Relaxed structures: FeIr6Pt

One point defect at a time was put into FeIr6Pt: Ir vacancy (next to 2 Fe, 8 Ir and 2 Pt); Pt vacancy. The perfect cell has 32 atoms. Its lattice was held, and the atoms relaxed.

FeIr6Pt (P4/mmm), spin-polarized, relaxed in PBEsol (our DFT code):
{"group": "P4/mmm", "cell": {"a": 3.814, "c": 7.596}, "sites": [["Fe", "1a", 0, 0, 0], ["Ir", "1c", 0.5, 0.5, 0], ["Ir", "1d", 0.5, 0.5, 0.5], ["Ir", "4i", 0, 0.5, 0.2422], ["Pt", "1b", 0, 0, 0.5]]}

A neutral Ir vacancy (next to 2 Fe, 8 Ir and 2 Pt) in FeIr6Pt (P4/mmm), 32-atom cell, spin-polarized, relaxed in PBEsol (our DFT code):
{"group": "Imm2", "cell": {"a": 7.629, "b": 7.629, "c": 15.192}, "sites": [["Fe", "4c", 0.2493, 0.5, 0.2513], ["Fe", "4c", 0.2499, 0.5, 0.7495], ["Ir", "2a", 0, 0, 0.1323], ["Ir", "2a", 0, 0, 0.3706], ["Ir", "2a", 0, 0, 0.6278], ["Ir", "2a", 0, 0, 0.8715], ["Ir", "2b", 0, 0.5, 0.1292], ["Ir", "2b", 0, 0.5, 0.6266], ["Ir", "2b", 0, 0.5, 0.8707], ["Ir", "4d", 0, 0.2449, 0.0018], ["Ir", "4d", 0, 0.2491, 0.7489], ["Ir", "4d", 0, 0.2503, 0.4983], ["Ir", "4d", 0, 0.2566, 0.2531], ["Ir", "8e", 0.2489, 0.2506, 0.3717], ["Ir", "8e", 0.2496, 0.2491, 0.1287], ["Pt", "4c", 0.2432, 0.5, 0.4961], ["Pt", "4c", 0.2485, 0.5, 0.0002]]}

A neutral Ir vacancy (next to 2 Fe, 8 Ir and 2 Pt) in FeIr6Pt (P4/mmm), 32-atom cell, spin-polarized, relaxed in r2SCAN (VASP) (doubtful):
{"group": "Imm2", "cell": {"a": 7.704, "b": 7.704, "c": 15.317}, "sites": [["Fe", "4c", 0.2474, 0.5, 0.2524], ["Fe", "4c", 0.2486, 0.5, 0.7491], ["Ir", "2a", 0, 0, 0.1321], ["Ir", "2a", 0, 0, 0.3722], ["Ir", "2a", 0, 0, 0.6268], ["Ir", "2a", 0, 0, 0.8727], ["Ir", "2b", 0, 0.5, 0.1286], ["Ir", "2b", 0, 0.5, 0.6247], ["Ir", "2b", 0, 0.5, 0.8717], ["Ir", "4d", 0, 0.2443, 0.0023], ["Ir", "4d", 0, 0.249, 0.7488], ["Ir", "4d", 0, 0.2504, 0.498], ["Ir", "4d", 0, 0.2545, 0.2531], ["Ir", "8e", 0.2497, 0.249, 0.3727], ["Ir", "8e", 0.25, 0.2492, 0.1276], ["Pt", "4c", 0.2426, 0.5, 0.4956], ["Pt", "4c", 0.2481, 0.5, 0.0002]]}

A neutral Pt vacancy in FeIr6Pt (P4/mmm), 32-atom cell, spin-polarized, relaxed in PBEsol (our DFT code):
{"group": "I4/mmm", "cell": {"a": 7.629, "c": 15.192}, "sites": [["Fe", "4d", 0, 0.5, 0.25], ["Fe", "4e", 0, 0, 0.248], ["Ir", "8f", 0.25, 0.25, 0.25], ["Ir", "8h", 0.2463, 0.2463, 0], ["Ir", "16n", 0, 0.2456, 0.1258], ["Ir", "16n", 0, 0.2499, 0.3708], ["Pt", "2b", 0, 0, 0.5], ["Pt", "4c", 0, 0.5, 0]]}

A neutral Pt vacancy in FeIr6Pt (P4/mmm), 32-atom cell, spin-polarized, relaxed in r2SCAN (VASP) (doubtful):
{"group": "I4/mmm", "cell": {"a": 7.704, "c": 15.317}, "sites": [["Fe", "4d", 0, 0.5, 0.25], ["Fe", "4e", 0, 0, 0.2476], ["Ir", "8f", 0.25, 0.25, 0.25], ["Ir", "8h", 0.246, 0.246, 0], ["Ir", "16n", 0, 0.2463, 0.1246], ["Ir", "16n", 0, 0.2495, 0.3716], ["Pt", "2b", 0, 0, 0.5], ["Pt", "4c", 0, 0.5, 0]]}
